Relaxed structures: CSi3

In CSi3, one C atom in 8 (site 1 of 2) was replaced by Al, P or As. All runs used one cell of 32 atoms, in which the atoms and the lattice relaxed.

Al substituting for C (site 1 of 2) in CSi3 (P3m1), 1 in 8, relaxed in r2SCAN (VASP):
{"group": "P3m1", "cell": {"a": 6.978, "c": 11.795}, "sites": [["Al", "1a", 0, 0, 0.2186], ["C", "1c", "2/3", "1/3", 0.9888], ["C", "3d", 0.0098, 0.5049, 0.1966], ["C", "3d", 0.1701, 0.3401, 0.9772], ["Si", "1a", 0, 0, 0.0219], ["Si", "1a", 0, 0, 0.5256], ["Si", "1a", 0, 0, 0.7273], ["Si", "1c", "2/3", "1/3", 0.2442], ["Si", "1c", "2/3", "1/3", 0.446], ["Si", "1c", "2/3", "1/3", 0.8264], ["Si", "3d", 0.0056, 0.5028, 0.0335], ["Si", "3d", 0.1676, 0.3353, 0.8159], ["Si", "3d", 0.1737, 0.3473, 0.452], ["Si", "3d", 0.1878, 0.3756, 0.2533], ["Si", "3d", 0.5032, 0.0063, 0.7336], ["Si", "3d", 0.5034, 0.0067, 0.5383]]}

Al substituting for C (site 1 of 2) in CSi3 (P3m1), 1 in 8, relaxed in PBE (VASP):
{"group": "P3m1", "cell": {"a": 7.011, "c": 11.843}, "sites": [["Al", "1a", 0, 0, 0.2202], ["C", "1c", "2/3", "1/3", 0.9899], ["C", "3d", 0.0102, 0.5051, 0.1964], ["C", "3d", 0.17, 0.3401, 0.9777], ["Si", "1a", 0, 0, 0.0225], ["Si", "1a", 0, 0, 0.5242], ["Si", "1a", 0, 0, 0.7266], ["Si", "1c", "2/3", "1/3", 0.2425], ["Si", "1c", "2/3", "1/3", 0.4447], ["Si", "1c", "2/3", "1/3", 0.8276], ["Si", "3d", 0.0061, 0.503, 0.0333], ["Si", "3d", 0.1674, 0.3348, 0.8163], ["Si", "3d", 0.1745, 0.3489, 0.4515], ["Si", "3d", 0.1886, 0.3772, 0.2526], ["Si", "3d", 0.5034, 0.0068, 0.734], ["Si", "3d", 0.504, 0.0079, 0.5387]]}

P substituting for C (site 1 of 2) in CSi3 (P3m1), 1 in 8, relaxed in r2SCAN (VASP):
{"group": "P3m1", "cell": {"a": 6.969, "c": 11.674}, "sites": [["C", "1c", "2/3", "1/3", 0.9895], ["C", "3d", 0.0088, 0.5044, 0.1972], ["C", "3d", 0.1681, 0.3362, 0.9807], ["P", "1a", 0, 0, 0.2062], ["Si", "1a", 0, 0, 0.0154], ["Si", "1a", 0, 0, 0.5266], ["Si", "1a", 0, 0, 0.7296], ["Si", "1c", "2/3", "1/3", 0.2442], ["Si", "1c", "2/3", "1/3", 0.4463], ["Si", "1c", "2/3", "1/3", 0.8248], ["Si", "3d", 0.0038, 0.5019, 0.0327], ["Si", "3d", 0.167, 0.3339, 0.816], ["Si", "3d", 0.1714, 0.3428, 0.4534], ["Si", "3d", 0.1885, 0.377, 0.2535], ["Si", "3d", 0.5024, 0.0047, 0.7352], ["Si", "3d", 0.5033, 0.0066, 0.5371]]}

P substituting for C (site 1 of 2) in CSi3 (P3m1), 1 in 8, relaxed in PBE (VASP):
{"group": "P3m1", "cell": {"a": 6.993, "c": 11.731}, "sites": [["C", "1c", "2/3", "1/3", 0.9906], ["C", "3d", 0.0082, 0.5041, 0.1969], ["C", "3d", 0.1684, 0.3368, 0.9813], ["P", "1a", 0, 0, 0.2068], ["Si", "1a", 0, 0, 0.0155], ["Si", "1a", 0, 0, 0.5262], ["Si", "1a", 0, 0, 0.7294], ["Si", "1c", "2/3", "1/3", 0.2418], ["Si", "1c", "2/3", "1/3", 0.4443], ["Si", "1c", "2/3", "1/3", 0.8265], ["Si", "3d", 0.0045, 0.5022, 0.0325], ["Si", "3d", 0.1669, 0.3339, 0.8172], ["Si", "3d", 0.172, 0.3441, 0.4528], ["Si", "3d", 0.1894, 0.3788, 0.2529], ["Si", "3d", 0.5026, 0.0053, 0.7353], ["Si", "3d", 0.504, 0.0079, 0.5374]]}

As substituting for C (site 1 of 2) in CSi3 (P3m1), 1 in 8, relaxed in r2SCAN (VASP):
{"group": "P3m1", "cell": {"a": 6.996, "c": 11.695}, "sites": [["As", "1a", 0, 0, 0.2095], ["C", "1c", "2/3", "1/3", 0.9896], ["C", "3d", 0.0092, 0.5046, 0.197], ["C", "3d", 0.1682, 0.3365, 0.9792], ["Si", "1a", 0, 0, 0.0123], ["Si", "1a", 0, 0, 0.5249], ["Si", "1a", 0, 0, 0.7284], ["Si", "1c", "2/3", "1/3", 0.2436], ["Si", "1c", "2/3", "1/3", 0.4459], ["Si", "1c", "2/3", "1/3", 0.8251], ["Si", "3d", 0.004, 0.502, 0.0326], ["Si", "3d", 0.167, 0.334, 0.8147], ["Si", "3d", 0.1725, 0.345, 0.4548], ["Si", "3d", 0.1937, 0.3874, 0.2556], ["Si", "3d", 0.5028, 0.0055, 0.7354], ["Si", "3d", 0.5039, 0.0079, 0.5377]]}

As substituting for C (site 1 of 2) in CSi3 (P3m1), 1 in 8, relaxed in PBE (VASP):
{"group": "P3m1", "cell": {"a": 7.024, "c": 11.749}, "sites": [["As", "1a", 0, 0, 0.2101], ["C", "1c", "2/3", "1/3", 0.991], ["C", "3d", 0.0091, 0.5046, 0.1967], ["C", "3d", 0.1688, 0.3377, 0.9797], ["Si", "1a", 0, 0, 0.0118], ["Si", "1a", 0, 0, 0.5244], ["Si", "1a", 0, 0, 0.7284], ["Si", "1c", "2/3", "1/3", 0.2409], ["Si", "1c", "2/3", "1/3", 0.4437], ["Si", "1c", "2/3", "1/3", 0.8271], ["Si", "3d", 0.0053, 0.5027, 0.0324], ["Si", "3d", 0.167, 0.3341, 0.8158], ["Si", "3d", 0.1732, 0.3464, 0.4544], ["Si", "3d", 0.1946, 0.3891, 0.2551], ["Si", "3d", 0.5031, 0.0063, 0.7355], ["Si", "3d", 0.5048, 0.0096, 0.538]]}
